Relaxed structures from a DFT study of P on O's site in HfZrO4 (Cmmm)

They can include metastable forms and reference structures, such as a clean host or a free molecule. Learned potentials proposed many of the starting structures, and made any amorphous part.

A periodic cell (Hf12O47PZr12, charge +4, net moment 1 μB), relaxed in DD-RSH-CAM:
72
Lattice="6.855 -6.8707 0 -6.855 -6.8707 0 0 0 -9.7154" pbc="T T T"
O 1.282 -10.288 -9.68
O 2.153 -6.856 -9.679
Hf 3.297 -3.637 -9.675
O 1.254 -3.546 -9.679
Hf 3.4 -10.268 -9.641
O -1.952 -6.991 -9.598
Hf 0.15 -6.661 -9.619
O -0.019 -12.355 -8.16
O -3.53 -8.971 -8.153
Zr -0.075 -10.19 -8.088
O 3.384 -9.027 -8.067
O 0.076 -8.128 -8.082
O -3.472 -4.855 -8.141
Zr -0.064 -3.354 -8.066
O 0.103 -1.246 -8.14
Zr 3.462 -6.912 -8.035
O -0.019 -5.478 -8.009
O 3.459 -4.803 -8.025
Zr -3.22 -6.929 -7.943
Hf 0.083 -13.637 -6.495
O 1.242 -10.306 -6.472
O -1.395 -10.177 -6.481
O 2.153 -6.872 -6.457
O 4.82 -6.922 -6.488
Hf -3.507 -3.531 -6.472
O -1.401 -3.402 -6.48
O 1.274 -3.387 -6.469
Hf 3.355 -3.384 -6.465
O -2.06 -6.935 -6.382
Hf 0.098 -6.865 -6.445
O -4.677 -6.849 -6.442
Zr -0.099 -10.207 -4.856
O 3.388 -9.012 -4.896
Zr 3.509 -6.898 -4.891
O -0.005 -5.483 -4.888
O 3.467 -4.797 -4.907
Zr -0.073 -3.369 -4.874
O 0.064 -1.258 -4.856
O -0.072 -12.356 -4.834
O -3.534 -8.991 -4.778
O 0.076 -8.142 -4.831
Zr -3.394 -6.917 -4.78
O -3.428 -4.806 -4.823
O 1.278 -10.287 -3.275
Hf 3.396 -10.249 -3.317
O -1.979 -7.01 -3.252
O 2.15 -6.862 -3.265
Hf 6.745 -6.856 -3.273
Hf 0.129 -6.701 -3.293
Hf 3.304 -3.621 -3.256
O 1.254 -3.519 -3.258
O 4.745 -6.941 -3.217
O -1.391 -3.4 -3.213
O -1.444 -10.023 -3.071
O -4.775 -6.619 -3.053
O -0.084 -12.372 -1.621
Zr 0.105 -10.348 -1.621
O -3.707 -9.202 -1.603
O 3.363 -9.056 -1.61
Zr -2.104 -8.092 -1.55
O -0.031 -8.106 -1.594
Zr 3.383 -6.96 -1.627
P -4.253 -6.31 -1.591
O 0.004 -5.498 -1.607
O 3.42 -4.889 -1.607
O -3.712 -4.84 -1.632
Zr -0.037 -3.381 -1.616
O 0.044 -1.278 -1.606
O -1.452 -9.999 -0.156
O 4.737 -6.936 0.001
Hf 6.676 -6.843 -0.009
O -1.391 -3.412 -0.008

A periodic cell (Hf12O47PZr12, charge +3), relaxed in DD-RSH-CAM:
72
Lattice="6.855 -6.8707 0 -6.855 -6.8707 0 0 0 -9.7154" pbc="T T T"
O 1.262 -10.277 -9.683
Hf 3.38 -10.304 -9.651
O 2.172 -6.867 -9.685
O 4.78 -6.913 -9.706
Hf 3.305 -3.635 -9.668
O 1.252 -3.537 -9.68
O -1.399 -3.426 -9.711
Hf 0.161 -6.679 -9.621
O -1.931 -6.989 -9.535
O 0.112 -1.243 -8.153
O -0.008 -12.35 -8.142
Zr -0.081 -10.191 -8.085
O -3.537 -8.976 -8.141
O 3.382 -9.03 -8.068
O 0.092 -8.132 -8.071
O -3.477 -4.851 -8.112
Zr -0.067 -3.352 -8.069
Zr 3.491 -6.924 -8.047
O 0.001 -5.476 -8.011
O 3.452 -4.807 -8.017
Zr -3.234 -6.925 -7.928
Hf 0.075 -13.65 -6.499
Hf 3.344 -10.383 -6.46
O 1.244 -10.301 -6.467
O -1.402 -10.175 -6.472
O 2.155 -6.881 -6.468
O 4.82 -6.936 -6.476
O -1.4 -3.398 -6.473
O 1.268 -3.385 -6.466
Hf 3.348 -3.389 -6.457
O -4.691 -6.858 -6.427
O -2.069 -6.932 -6.368
Hf 0.094 -6.859 -6.442
Zr -0.097 -10.207 -4.851
O 3.378 -9.025 -4.864
Zr 3.488 -6.919 -4.883
O 0.019 -5.482 -4.883
O 3.449 -4.806 -4.905
Zr -0.076 -3.368 -4.864
O 0.062 -1.262 -4.851
O -0.062 -12.353 -4.85
O -3.55 -8.997 -4.771
O 0.1 -8.142 -4.833
O -3.447 -4.81 -4.823
Zr -3.436 -6.914 -4.741
O 1.261 -10.275 -3.257
Hf 3.376 -10.299 -3.277
O -1.956 -7.001 -3.307
Hf 6.771 -6.835 -3.271
Hf 0.138 -6.71 -3.282
Hf 3.308 -3.626 -3.251
O 2.161 -6.865 -3.24
O 4.751 -6.938 -3.237
O 1.249 -3.515 -3.246
O -1.399 -3.422 -3.213
O -1.449 -10.047 -3.111
O -4.801 -6.622 -3.032
O -0.189 -12.344 -1.647
Zr 0.053 -10.335 -1.616
O -3.7 -9.214 -1.597
O 3.384 -9.056 -1.601
O -0.068 -8.087 -1.588
Zr -2.183 -7.99 -1.552
Zr 3.448 -6.965 -1.615
O -0.005 -5.497 -1.599
O 3.422 -4.889 -1.601
O -3.734 -4.824 -1.593
Zr -0.053 -3.378 -1.609
O 0.007 -1.283 -1.614
P -4.241 -6.372 -1.501
O -1.455 -10.03 -0.108
Hf 6.774 -6.806 -0.031

A periodic cell (Hf12O47PZr12, charge +2, net moment 1 μB), relaxed in DD-RSH-CAM:
72
Lattice="6.855 -6.8707 0 -6.855 -6.8707 0 0 0 -9.7154" pbc="T T T"
O 1.25 -10.292 -9.684
Hf 3.371 -10.307 -9.653
O 2.202 -6.869 -9.686
O 4.845 -6.91 -9.694
Hf 3.303 -3.634 -9.663
O 1.25 -3.517 -9.673
Hf 0.193 -6.697 -9.613
O -1.929 -6.973 -9.539
O -0.049 -12.333 -8.12
Zr -0.096 -10.21 -8.081
O -3.523 -9.002 -8.134
O 3.391 -9.027 -8.074
O 0.089 -8.142 -8.075
Zr 3.56 -6.921 -8.06
O -3.463 -4.821 -8.1
Zr -0.086 -3.344 -8.066
O 0.022 -1.274 -8.116
Zr -3.325 -6.92 -8.021
O 0.012 -5.481 -8.018
O 3.457 -4.807 -8.015
Hf 0.075 -13.661 -6.503
Hf 3.343 -10.378 -6.461
O 1.243 -10.301 -6.467
O -1.404 -10.176 -6.461
Hf 0.066 -6.859 -6.45
O 2.148 -6.887 -6.485
O -1.404 -3.408 -6.457
O 1.264 -3.385 -6.463
Hf 3.344 -3.387 -6.455
O -4.721 -6.866 -6.388
O -2.085 -6.918 -6.387
O 4.812 -6.932 -6.444
O 3.364 -9.023 -4.855
Zr 3.442 -6.918 -4.884
O 0.028 -5.487 -4.876
O 3.432 -4.806 -4.9
Zr -0.074 -3.37 -4.859
O -0.073 -12.349 -4.847
Zr -0.092 -10.216 -4.849
O -3.538 -9.006 -4.77
O 0.099 -8.145 -4.83
Zr -3.397 -6.908 -4.801
O -3.437 -4.793 -4.826
O 0.043 -1.274 -4.843
Hf 3.368 -10.297 -3.273
O -1.951 -6.984 -3.289
O 4.759 -6.941 -3.256
Hf 6.78 -6.832 -3.271
Hf 0.158 -6.718 -3.275
Hf 3.308 -3.625 -3.251
O 1.255 -10.27 -3.248
O 2.171 -6.87 -3.209
O 1.249 -3.514 -3.241
O -1.402 -3.429 -3.207
O -1.451 -10.059 -3.125
O -4.795 -6.604 -3.116
O -0.23 -12.333 -1.651
Zr 0.023 -10.344 -1.615
O -3.695 -9.215 -1.598
O 3.4 -9.054 -1.597
O -0.092 -8.087 -1.582
Zr 3.544 -6.958 -1.583
O 0.011 -5.502 -1.59
O 3.43 -4.885 -1.599
O -3.765 -4.825 -1.599
Zr -0.056 -3.379 -1.603
O 0.027 -1.291 -1.612
Zr -2.217 -7.953 -1.548
P -4.316 -6.369 -1.543
O -1.461 -10.03 -0.101
Hf -6.717 -6.794 -0.027
O -1.406 -3.45 -0.003

A periodic cell (Hf12O47PZr12, charge +1), relaxed in DD-RSH-CAM:
72
Lattice="6.855 -6.8707 0 -6.855 -6.8707 0 0 0 -9.7154" pbc="T T T"
O 1.498 -11.045 -9.711
P -4.979 -5.843 -9.711
O 3.349 -8.961 -8.155
O -3.441 -8.914 -8.114
O 0.045 -8.253 -8.1
Zr 3.333 -6.829 -8.067
O -0.032 -5.577 -8.094
O 3.437 -4.714 -8.085
Zr 0.049 -3.494 -8.073
O 0.01 -1.357 -8.106
O -0.302 -12.429 -8.035
Zr -0.107 -10.403 -8.015
Zr -3.259 -6.808 -8.011
O -3.126 -4.69 -8.01
O 1.338 -10.374 -6.513
Hf -3.439 -10.251 -6.464
Hf 3.462 -10.238 -6.477
Hf 0.022 -6.895 -6.457
O 4.724 -6.928 -6.49
O -4.75 -6.818 -6.485
O 2.085 -6.833 -6.452
O -1.29 -3.36 -6.463
O 1.35 -3.439 -6.48
Hf 0.003 -0.015 -6.486
O -1.322 -10.267 -6.445
O -2.061 -6.848 -6.389
O -0.025 -12.424 -4.858
Zr 0.085 -10.328 -4.858
O -3.46 -8.935 -4.856
O 3.406 -8.931 -4.857
O 0.061 -8.23 -4.857
Zr -3.496 -6.801 -4.856
Zr 3.484 -6.83 -4.857
O 0.024 -5.55 -4.857
O -3.423 -4.7 -4.857
O 3.453 -4.717 -4.857
Zr -0.005 -3.43 -4.858
O 0.021 -1.325 -4.858
O -1.323 -10.269 -3.268
Hf 0.02 -6.895 -3.258
O -2.061 -6.848 -3.324
O 2.085 -6.833 -3.263
O -1.29 -3.361 -3.251
O 1.338 -10.374 -3.201
Hf -3.44 -10.25 -3.25
Hf 3.462 -10.238 -3.236
O 4.725 -6.926 -3.224
O -4.751 -6.818 -3.227
O 1.35 -3.439 -3.235
Hf 0.001 -0.014 -3.233
O -0.298 -12.432 -1.677
Zr -0.107 -10.402 -1.7
Zr -3.261 -6.807 -1.703
O -3.127 -4.691 -1.704
O 3.347 -8.961 -1.559
O -3.441 -8.914 -1.6
O 0.046 -8.254 -1.615
Zr 3.329 -6.83 -1.646
O -0.031 -5.577 -1.621
O 3.436 -4.715 -1.628
Zr 0.049 -3.495 -1.642
O 0.009 -1.359 -1.611
Hf -3.418 -10.271 0.001
O -1.277 -10.254 0
Hf 6.527 -7.048 -0.003
O -2.094 -6.941 0
Hf -0.002 -6.948 0.001
O 2.04 -6.815 0.001
O 4.581 -6.846 0
Hf -3.244 -3.452 0.001
O 1.361 -3.452 0.001
O -1.251 -3.359 0

A periodic cell (Hf12O47PZr12, net moment 1 μB), relaxed in DD-RSH-CAM:
72
Lattice="6.855 -6.8707 0 -6.855 -6.8707 0 0 0 -9.7154" pbc="T T T"
P -4.87 -6.375 -9.712
O -0.235 -12.412 -8.061
Zr -0.038 -10.358 -8.09
O -3.386 -8.951 -8.098
O 3.396 -8.963 -8.121
O -0.002 -8.205 -8.069
Zr 3.347 -6.86 -8.055
O -0.022 -5.56 -8.093
O 3.4 -4.74 -8.088
Zr -0.017 -3.47 -8.087
O -0.091 -1.347 -8.094
Zr -3.146 -6.889 -8.009
O -3.224 -4.725 -8.037
Hf -3.426 -10.284 -6.466
O 1.335 -10.35 -6.505
Hf 3.443 -10.273 -6.477
Hf -6.818 -6.855 -6.5
O -4.728 -6.853 -6.502
O 4.747 -6.889 -6.489
O 1.337 -3.41 -6.501
O -1.329 -10.269 -6.447
Hf 0.045 -6.867 -6.445
O 2.106 -6.847 -6.444
O -1.31 -3.403 -6.447
O -2.027 -6.843 -6.328
O 0.002 -12.418 -4.858
Zr 0.032 -10.307 -4.857
O -3.468 -8.96 -4.857
O 3.429 -8.947 -4.857
O 0.08 -8.209 -4.857
Zr 3.517 -6.854 -4.857
Zr -3.519 -6.826 -4.857
O 0.068 -5.519 -4.857
O -3.449 -4.724 -4.857
O 3.443 -4.741 -4.857
Zr 0.026 -3.402 -4.857
O 0.017 -1.304 -4.858
O -2.027 -6.845 -3.385
O -1.329 -10.269 -3.266
Hf 0.044 -6.868 -3.27
O 2.105 -6.847 -3.271
O -1.309 -3.402 -3.268
Hf -3.426 -10.283 -3.247
O 1.336 -10.35 -3.209
Hf 3.443 -10.272 -3.237
Hf -6.819 -6.855 -3.216
O -4.729 -6.853 -3.211
O 4.747 -6.888 -3.225
O 1.337 -3.41 -3.213
O -0.233 -12.413 -1.653
Zr -3.149 -6.886 -1.705
Zr 3.345 -6.86 -1.659
O -3.223 -4.725 -1.678
Zr -0.037 -10.357 -1.624
O -3.387 -8.95 -1.616
O 3.395 -8.962 -1.593
O 0.001 -8.206 -1.645
O -0.022 -5.56 -1.621
O 3.399 -4.74 -1.626
Zr -0.017 -3.47 -1.627
O -0.091 -1.347 -1.621
O 1.329 -10.384 0.001
O -1.345 -10.274 0
Hf 6.503 -7.012 -0.001
O -2.013 -6.935 0
Hf 0.047 -6.932 0
O 2.063 -6.855 0.001
O 4.561 -6.796 0
Hf -3.419 -3.485 0.001
O -1.322 -3.39 0
O 1.323 -3.417 0.001
Hf 3.412 -3.435 0

A periodic cell (Hf12O47PZr12, charge -1), relaxed in DD-RSH-CAM:
72
Lattice="6.855 -6.8707 0 -6.855 -6.8707 0 0 0 -9.7154" pbc="T T T"
P -4.819 -6.098 -9.711
Hf -3.5 -3.688 -9.714
Zr -0.053 -10.323 -8.093
O -3.393 -8.984 -8.095
O 3.381 -9.009 -8.132
O -0.026 -8.186 -8.058
Zr 3.38 -6.932 -8.071
O -0.015 -5.549 -8.097
O 3.406 -4.772 -8.088
Zr -0.065 -3.45 -8.096
O -0.064 -1.325 -8.11
O -0.257 -12.385 -8.034
Zr -3.218 -6.912 -8.04
O -3.082 -4.736 -7.945
O 1.333 -10.348 -6.514
Hf 3.455 -10.268 -6.478
O -4.733 -6.861 -6.498
Hf 0.029 -6.851 -6.453
O 2.104 -6.863 -6.464
O 4.748 -6.923 -6.476
Hf -6.821 -6.849 -6.498
O 1.338 -3.424 -6.518
Hf 3.424 -3.434 -6.475
O -1.335 -10.249 -6.434
O -1.292 -3.343 -6.421
O -2.035 -6.868 -6.346
O -0.002 -12.406 -4.858
Zr 0.041 -10.295 -4.857
O -3.495 -8.979 -4.857
O 3.415 -8.946 -4.857
O 0.091 -8.197 -4.858
Zr 3.474 -6.866 -4.857
Zr -3.487 -6.831 -4.857
O 0.063 -5.508 -4.857
O 3.433 -4.761 -4.857
O -3.45 -4.735 -4.856
Zr 0.065 -3.384 -4.857
O 0.053 -1.29 -4.858
O -2.035 -6.873 -3.368
O -1.335 -10.25 -3.28
Hf 0.028 -6.853 -3.261
O 2.103 -6.863 -3.251
O -1.292 -3.343 -3.293
O 1.333 -10.347 -3.201
Hf 3.455 -10.267 -3.237
O -4.733 -6.859 -3.215
O 4.748 -6.922 -3.238
Hf -6.821 -6.849 -3.218
O 1.338 -3.424 -3.197
Hf 3.425 -3.432 -3.239
O -3.083 -4.737 -1.77
O -0.254 -12.386 -1.68
O -0.023 -8.186 -1.655
Zr -3.219 -6.909 -1.673
Zr -0.052 -10.323 -1.621
O -3.393 -8.984 -1.619
O 3.381 -9.009 -1.582
Zr 3.378 -6.932 -1.643
O -0.015 -5.549 -1.618
O 3.406 -4.772 -1.627
Zr -0.063 -3.451 -1.618
O -0.064 -1.325 -1.605
O -1.368 -10.284 0
O 1.27 -10.191 0.001
O -2.01 -6.967 0.001
Hf 0.043 -6.917 0.001
O 2.074 -6.872 0.001
Hf 6.607 -6.933 -0.001
O 4.62 -6.835 0
Hf 3.382 -3.477 0
O -1.351 -3.431 0
O 1.299 -3.424 0.001

A periodic cell (Hf12O47PZr12, charge +2, atomic moments summing to 0.6 μB), relaxed in r2SCAN:
72
Lattice="6.855 -6.8707 0 -6.855 -6.8707 0 0 0 -9.7154" pbc="T T T"
O -1.422 -10.297 -9.709
Hf -6.721 -6.955 -9.686
O -1.482 -3.734 -9.606
P -4.311 -7.345 -8.212
Zr -2.214 -5.76 -8.169
O 0.046 -12.459 -8.106
Zr -0.047 -10.365 -8.112
O -3.75 -8.904 -8.137
O 3.449 -8.863 -8.111
O 0.011 -8.239 -8.126
Zr 3.551 -6.774 -8.126
O -0.061 -5.657 -8.131
O 3.387 -4.677 -8.112
O -3.744 -4.527 -8.117
Zr 0.048 -3.41 -8.1
O -0.225 -1.408 -8.061
O -4.796 -7.116 -6.609
O -1.475 -3.716 -6.6
O -1.42 -10.31 -6.513
O 1.259 -10.205 -6.464
Hf 3.301 -10.118 -6.463
O 2.159 -6.883 -6.511
O 4.783 -6.787 -6.451
O 1.273 -3.464 -6.456
Hf 0.154 -7.035 -6.442
Hf 6.797 -6.912 -6.441
O -1.945 -6.778 -6.44
Hf 3.366 -3.422 -6.446
O 0.066 -12.474 -4.873
Zr -0.087 -10.373 -4.856
O -3.446 -8.947 -4.882
Zr -3.4 -6.828 -4.922
O 0.102 -5.606 -4.895
O -3.548 -4.729 -4.946
O 3.357 -4.707 -4.869
Zr -0.111 -3.53 -4.871
O -0.071 -1.393 -4.868
O 3.444 -8.941 -4.81
O 0.024 -8.253 -4.831
Zr 3.434 -6.816 -4.833
O 1.273 -10.352 -3.253
Hf 3.33 -10.358 -3.258
O -1.434 -10.339 -3.256
O -4.736 -6.881 -3.314
Hf 0.062 -6.88 -3.264
O -2.067 -6.812 -3.325
O 4.836 -6.794 -3.277
O -1.433 -3.584 -3.254
Hf 3.323 -3.366 -3.256
O 2.133 -6.857 -3.224
O 1.243 -3.446 -3.25
Hf 0.076 -0.086 -3.213
O 3.471 -8.942 -1.704
O 0.012 -8.258 -1.705
Zr -3.321 -6.822 -1.685
Zr 3.564 -6.818 -1.655
O 0.057 -12.48 -1.59
Zr -0.094 -10.398 -1.65
O -3.477 -8.925 -1.615
O 0.097 -5.608 -1.632
O -3.542 -4.737 -1.568
O 3.385 -4.712 -1.644
Zr -0.113 -3.539 -1.63
O -0.044 -1.407 -1.594
O -1.909 -6.784 -0.174
Hf 0.194 -7.054 -0.098
Hf 3.37 -3.433 -0.062
O 1.26 -10.197 -0.049
Hf 3.298 -10.104 -0.049
O 2.197 -6.88 -0.027
O 4.867 -6.824 -0.021
O 1.266 -3.45 -0.04
